Relaxed structures: Sc2Sb2Se3Te3

Hydrostatic pressure was applied to Sc2Sb2Se3Te3. The atoms and the lattice relaxed at each pressure.

Sc2Sb2Se3Te3 (Pm), unstable to distortion according to a learned potential, relaxed in r2SCAN+D3(BJ) (VASP):
{"group": "Pm", "cell": {"a": 7.01, "b": 4.047, "c": 10.28, "beta": 104.04}, "sites": [["Sb", "1a", 0.1839, 0, 0.5891], ["Sb", "1b", 0.7044, 0.5, 0.5723], ["Sc", "1a", 0.6084, 0, 0.7787], ["Sc", "1b", 0.0891, 0.5, 0.788], ["Se", "1a", 0.8054, 0, 0.4067], ["Se", "1a", 0.9729, 0, 0.913], ["Se", "1b", 0.9043, 0.5, 0.2535], ["Te", "1a", 0.4076, 0, 0.2214], ["Te", "1b", 0.2841, 0.5, 0.3947], ["Te", "1b", 0.4898, 0.5, 0.9326]]}

Sc2Sb2Se3Te3 (Pm), unstable to distortion according to a learned potential, relaxed in rev-vdW-DF2 (VASP):
{"group": "Pm", "cell": {"a": 7.037, "b": 4.057, "c": 10.195, "beta": 104.15}, "sites": [["Sb", "1a", 0.1839, 0, 0.5927], ["Sb", "1b", 0.7059, 0.5, 0.5737], ["Sc", "1a", 0.6093, 0, 0.7792], ["Sc", "1b", 0.0888, 0.5, 0.7919], ["Se", "1a", 0.8042, 0, 0.4008], ["Se", "1a", 0.9734, 0, 0.9191], ["Se", "1b", 0.9011, 0.5, 0.2461], ["Te", "1a", 0.4069, 0, 0.216], ["Te", "1b", 0.286, 0.5, 0.3948], ["Te", "1b", 0.4907, 0.5, 0.9357]]}

Sc2Sb2Se3Te3 (Pm), unstable to distortion according to a learned potential, relaxed in HSE06+D3 (VASP):
{"group": "Pm", "cell": {"a": 7.058, "b": 4.006, "c": 10.268, "beta": 101.67}, "sites": [["Sb", "1a", 0.1776, 0, 0.5874], ["Sb", "1b", 0.699, 0.5, 0.5705], ["Sc", "1a", 0.61, 0, 0.7794], ["Sc", "1b", 0.0766, 0.5, 0.7848], ["Se", "1a", 0.8298, 0, 0.4142], ["Se", "1a", 0.9575, 0, 0.9134], ["Se", "1b", 0.9225, 0.5, 0.2647], ["Te", "1a", 0.4122, 0, 0.2189], ["Te", "1b", 0.2976, 0.5, 0.3904], ["Te", "1b", 0.4672, 0.5, 0.9262]]}

Sc2Sb2Se3Te3 (Pm), at 1 GPa, relaxed in r2SCAN+D3(BJ) (VASP):
{"group": "Pm", "cell": {"a": 6.964, "b": 4.019, "c": 10.099, "beta": 104.11}, "sites": [["Sb", "1a", 0.1839, 0, 0.5908], ["Sb", "1b", 0.7052, 0.5, 0.572], ["Sc", "1a", 0.6083, 0, 0.7795], ["Sc", "1b", 0.0893, 0.5, 0.7916], ["Se", "1a", 0.8039, 0, 0.402], ["Se", "1a", 0.9735, 0, 0.9202], ["Se", "1b", 0.9035, 0.5, 0.2462], ["Te", "1a", 0.4065, 0, 0.2166], ["Te", "1b", 0.284, 0.5, 0.3934], ["Te", "1b", 0.4918, 0.5, 0.9377]]}

Sc2Sb2Se3Te3 (Pm), at 1 GPa, relaxed in rev-vdW-DF2 (VASP):
{"group": "Pm", "cell": {"a": 6.985, "b": 4.027, "c": 10.034, "beta": 104.27}, "sites": [["Sb", "1a", 0.1838, 0, 0.5947], ["Sb", "1b", 0.7071, 0.5, 0.5735], ["Sc", "1a", 0.6095, 0, 0.7795], ["Sc", "1b", 0.0895, 0.5, 0.7954], ["Se", "1a", 0.802, 0, 0.3961], ["Se", "1a", 0.9747, 0, 0.9263], ["Se", "1b", 0.8999, 0.5, 0.2387], ["Te", "1a", 0.4047, 0, 0.2115], ["Te", "1b", 0.2851, 0.5, 0.3938], ["Te", "1b", 0.4937, 0.5, 0.9404]]}

Sc2Sb2Se3Te3 (Pm), at 1 GPa, relaxed in HSE06+D3 (VASP):
{"group": "Pm", "cell": {"a": 6.991, "b": 3.982, "c": 10.062, "beta": 102.77}, "sites": [["Sb", "1a", 0.1788, 0, 0.5892], ["Sb", "1b", 0.701, 0.5, 0.5696], ["Sc", "1a", 0.6094, 0, 0.7801], ["Sc", "1b", 0.081, 0.5, 0.7898], ["Se", "1a", 0.8227, 0, 0.4066], ["Se", "1a", 0.9629, 0, 0.9211], ["Se", "1b", 0.9129, 0.5, 0.2545], ["Te", "1a", 0.4092, 0, 0.2145], ["Te", "1b", 0.2947, 0.5, 0.3897], ["Te", "1b", 0.4774, 0.5, 0.9348]]}

Sc2Sb2Se3Te3 (Pm), at 2 GPa, relaxed in r2SCAN+D3(BJ) (VASP):
{"group": "Pm", "cell": {"a": 6.922, "b": 3.994, "c": 9.968, "beta": 104.17}, "sites": [["Sb", "1a", 0.1842, 0, 0.5924], ["Sb", "1b", 0.7058, 0.5, 0.5718], ["Sc", "1a", 0.6083, 0, 0.7797], ["Sc", "1b", 0.0895, 0.5, 0.7943], ["Se", "1a", 0.8026, 0, 0.3984], ["Se", "1a", 0.974, 0, 0.9257], ["Se", "1b", 0.9027, 0.5, 0.2408], ["Te", "1a", 0.4054, 0, 0.213], ["Te", "1b", 0.284, 0.5, 0.3927], ["Te", "1b", 0.4934, 0.5, 0.9412]]}

Sc2Sb2Se3Te3 (Pm), at 2 GPa, relaxed in rev-vdW-DF2 (VASP):
{"group": "Pm", "cell": {"a": 6.942, "b": 4.0, "c": 9.919, "beta": 104.31}, "sites": [["Sb", "1a", 0.1842, 0, 0.5964], ["Sb", "1b", 0.708, 0.5, 0.5733], ["Sc", "1a", 0.6094, 0, 0.7794], ["Sc", "1b", 0.0895, 0.5, 0.7978], ["Se", "1a", 0.8009, 0, 0.3927], ["Se", "1a", 0.975, 0, 0.9315], ["Se", "1b", 0.8992, 0.5, 0.2336], ["Te", "1a", 0.4034, 0, 0.2085], ["Te", "1b", 0.285, 0.5, 0.3934], ["Te", "1b", 0.4953, 0.5, 0.9434]]}

Sc2Sb2Se3Te3 (Pm), at 2 GPa, relaxed in HSE06+D3 (VASP):
{"group": "Pm", "cell": {"a": 6.928, "b": 3.96, "c": 9.944, "beta": 103.39}, "sites": [["Sb", "1a", 0.1798, 0, 0.5903], ["Sb", "1b", 0.7032, 0.5, 0.5693], ["Sc", "1a", 0.6086, 0, 0.78], ["Sc", "1b", 0.0843, 0.5, 0.7929], ["Se", "1a", 0.8165, 0, 0.4019], ["Se", "1a", 0.9667, 0, 0.9259], ["Se", "1b", 0.9077, 0.5, 0.2477], ["Te", "1a", 0.4075, 0, 0.2124], ["Te", "1b", 0.2912, 0.5, 0.3896], ["Te", "1b", 0.4847, 0.5, 0.9399]]}

Sc2Sb2Se3Te3 (Pm), at 4 GPa, relaxed in r2SCAN+D3(BJ) (VASP):
{"group": "Pm", "cell": {"a": 6.845, "b": 3.949, "c": 9.79, "beta": 104.22}, "sites": [["Sb", "1a", 0.1845, 0, 0.5948], ["Sb", "1b", 0.7071, 0.5, 0.5717], ["Sc", "1a", 0.6085, 0, 0.7796], ["Sc", "1b", 0.09, 0.5, 0.7976], ["Se", "1a", 0.8001, 0, 0.3929], ["Se", "1a", 0.9753, 0, 0.9336], ["Se", "1b", 0.9012, 0.5, 0.2331], ["Te", "1a", 0.4033, 0, 0.2083], ["Te", "1b", 0.2837, 0.5, 0.3923], ["Te", "1b", 0.4963, 0.5, 0.946]]}

Sc2Sb2Se3Te3 (Pm), at 4 GPa, relaxed in rev-vdW-DF2 (VASP):
{"group": "Pm", "cell": {"a": 6.859, "b": 3.953, "c": 9.76, "beta": 104.3}, "sites": [["Sb", "1a", 0.1843, 0, 0.599], ["Sb", "1b", 0.7097, 0.5, 0.573], ["Sc", "1a", 0.6096, 0, 0.7786], ["Sc", "1b", 0.0898, 0.5, 0.8011], ["Se", "1a", 0.7988, 0, 0.3875], ["Se", "1a", 0.9758, 0, 0.9393], ["Se", "1b", 0.8983, 0.5, 0.2261], ["Te", "1a", 0.401, 0, 0.2045], ["Te", "1b", 0.2845, 0.5, 0.3935], ["Te", "1b", 0.4982, 0.5, 0.9473]]}

Sc2Sb2Se3Te3 (Pm), at 4 GPa, relaxed in HSE06+D3 (VASP):
{"group": "Pm", "cell": {"a": 6.824, "b": 3.925, "c": 9.783, "beta": 104.22}, "sites": [["Sb", "1a", 0.1827, 0, 0.5922], ["Sb", "1b", 0.7065, 0.5, 0.5693], ["Sc", "1a", 0.6084, 0, 0.7796], ["Sc", "1b", 0.0898, 0.5, 0.7968], ["Se", "1a", 0.8025, 0, 0.3943], ["Se", "1a", 0.9746, 0, 0.9333], ["Se", "1b", 0.9011, 0.5, 0.2373], ["Te", "1a", 0.4047, 0, 0.2099], ["Te", "1b", 0.2837, 0.5, 0.391], ["Te", "1b", 0.496, 0.5, 0.9464]]}
